Relaxed structures: Fe4Pt5Ni7

Shear strain was applied to Fe4Pt5Ni7 between [100] and [001]. The strain is the decrease of the right angle between them, in hundredths of a radian. Only the atoms relaxed in the strained cells.

Fe4Pt5Ni7 (P-4m2), +1.5% shear strain between [100] and [001], spin-polarized, relaxed in PBEsol:
{"group": "Pm", "cell": {"a": 3.654, "b": 3.654, "c": 14.702, "beta": 90.86}, "sites": [["Fe", "1a", 0.0003, 0, 0.7453], ["Fe", "1a", 0.0005, 0, 0], ["Fe", "1a", 0.002, 0, 0.5], ["Fe", "1a", 0.9996, 0, 0.2547], ["Ni", "1a", 0.4996, 0, 0.6223], ["Ni", "1a", 0.5012, 0, 0.8678], ["Ni", "1b", 0.4968, 0.5, 0.5], ["Ni", "1b", 0.4996, 0.5, 0.2553], ["Ni", "1b", 0.4999, 0.5, 0.7447], ["Ni", "1b", 0.9994, 0.5, 0.3776], ["Ni", "1b", 0, 0.5, 0.1323], ["Pt", "1a", 0.4983, 0, 0.1335], ["Pt", "1a", 0.5, 0, 0.3777], ["Pt", "1b", 0.0008, 0.5, 0.8665], ["Pt", "1b", 0.503, 0.5, 0], ["Pt", "1b", 0.9989, 0.5, 0.6223]]}

Fe4Pt5Ni7 (P-4m2), +3% shear strain between [100] and [001], spin-polarized, relaxed in PBEsol:
{"group": "Pm", "cell": {"a": 3.655, "b": 3.654, "c": 14.703, "beta": 91.72}, "sites": [["Fe", "1a", 0.0006, 0, 0.7453], ["Fe", "1a", 0.0008, 0, 0], ["Fe", "1a", 0.0041, 0, 0.4998], ["Fe", "1a", 0.9992, 0, 0.2547], ["Ni", "1a", 0.4993, 0, 0.6223], ["Ni", "1a", 0.5024, 0, 0.8679], ["Ni", "1b", 0.4937, 0.5, 0.5], ["Ni", "1b", 0.4991, 0.5, 0.2553], ["Ni", "1b", 0.4999, 0.5, 0.7447], ["Ni", "1b", 0.9989, 0.5, 0.3775], ["Ni", "1b", 0.9998, 0.5, 0.1326], ["Pt", "1a", 0.4964, 0, 0.1336], ["Pt", "1a", 0.5001, 0, 0.3777], ["Pt", "1b", 0.0016, 0.5, 0.8665], ["Pt", "1b", 0.506, 0.5, 0.0001], ["Pt", "1b", 0.998, 0.5, 0.6222]]}

Fe4Pt5Ni7 (P-4m2), +4.5% shear strain between [100] and [001], spin-polarized, relaxed in PBEsol:
{"group": "Pm", "cell": {"a": 3.655, "b": 3.654, "c": 14.705, "beta": 92.58}, "sites": [["Fe", "1a", 0.0011, 0, 0.7452], ["Fe", "1a", 0.0016, 0, 0.9997], ["Fe", "1a", 0.0061, 0, 0.4999], ["Fe", "1a", 0.9987, 0, 0.2547], ["Ni", "1a", 0.4988, 0, 0.6226], ["Ni", "1a", 0.5038, 0, 0.8677], ["Ni", "1b", 0.4903, 0.5, 0.5002], ["Ni", "1b", 0.4986, 0.5, 0.2554], ["Ni", "1b", 0.4999, 0.5, 0.7446], ["Ni", "1b", 0.9983, 0.5, 0.3774], ["Ni", "1b", 0.9995, 0.5, 0.1328], ["Pt", "1a", 0.4946, 0, 0.1334], ["Pt", "1a", 0.5, 0, 0.3779], ["Pt", "1b", 0.0026, 0.5, 0.8663], ["Pt", "1b", 0.5093, 0.5, 0.9999], ["Pt", "1b", 0.9969, 0.5, 0.6222]]}
